Relaxed structures: Nb2O5

Films of Nb2O5 with (010) faces were cut to different thicknesses. Each has the bulk's composition, and bare surfaces. The in-plane lattice was held at the bulk's, and all atoms relaxed.

Nb2O5 (Pmmn), relaxed in PBEsol (GPAW):
{"group": "Pmmn", "origin": 2, "cell": {"a": 3.807, "b": 12.821, "c": 3.966}, "sites": [["Nb", "4e", 0.25, 0.1034, 0.9283], ["O", "2a", 0.25, 0.25, 0.9859], ["O", "4e", 0.25, 0.1009, 0.4845], ["O", "4e", 0.25, 0.5655, 0.0061]]}
